Relaxed structures: Ba2YTaO6

A uniaxial stress strained Ba2YTaO6 along [110]. Positive strain is tensile. The atoms and the rest of the lattice relaxed, so that the only stress is the imposed one.

Ba2YTaO6 (Fm-3m), -2% uniaxial strain along [110], relaxed in PBE (VASP):
{"group": "Immm", "cell": {"a": 5.898, "b": 6.068, "c": 8.539}, "sites": [["Ba", "4j", 0, 0.5, 0.248], ["O", "4i", 0, 0, 0.264], ["O", "8n", 0.2386, 0.2346, 0.5], ["Ta", "2c", 0, 0, 0.5], ["Y", "2a", 0, 0, 0]]}

Ba2YTaO6 (Fm-3m), -1% uniaxial strain along [110], relaxed in PBE (VASP):
{"group": "Immm", "cell": {"a": 5.958, "b": 6.043, "c": 8.525}, "sites": [["Ba", "4j", 0, 0.5, 0.2489], ["O", "4i", 0, 0, 0.2639], ["O", "8n", 0.2374, 0.2354, 0.5], ["Ta", "2c", 0, 0, 0.5], ["Y", "2a", 0, 0, 0]]}

Ba2YTaO6 (Fm-3m), +1% uniaxial strain along [110], relaxed in PBE (VASP):
{"group": "Immm", "cell": {"a": 5.995, "b": 6.079, "c": 8.499}, "sites": [["Ba", "4j", 0, 0.5, 0.2488], ["O", "4i", 0, 0, 0.2637], ["O", "8n", 0.237, 0.235, 0.5], ["Ta", "2c", 0, 0, 0.5], ["Y", "2a", 0, 0, 0]]}

Ba2YTaO6 (Fm-3m), +2% uniaxial strain along [110], relaxed in PBE (VASP):
{"group": "Immm", "cell": {"a": 5.972, "b": 6.139, "c": 8.487}, "sites": [["Ba", "4j", 0, 0.5, 0.2476], ["O", "4i", 0, 0, 0.2636], ["O", "8n", 0.2378, 0.2337, 0.5], ["Ta", "2c", 0, 0, 0.5], ["Y", "2a", 0, 0, 0]]}

Ba2YTaO6 (Fm-3m), +2% uniaxial strain along [110], other dimensions held, relaxed in PBE (VASP):
{"group": "Immm", "cell": {"a": 6.018, "b": 6.139, "c": 8.511}, "sites": [["Ba", "4j", 0, 0.5, 0.2481], ["O", "4i", 0, 0, 0.2638], ["O", "8n", 0.237, 0.234, 0.5], ["Ta", "2c", 0, 0, 0.5], ["Y", "2a", 0, 0, 0]]}
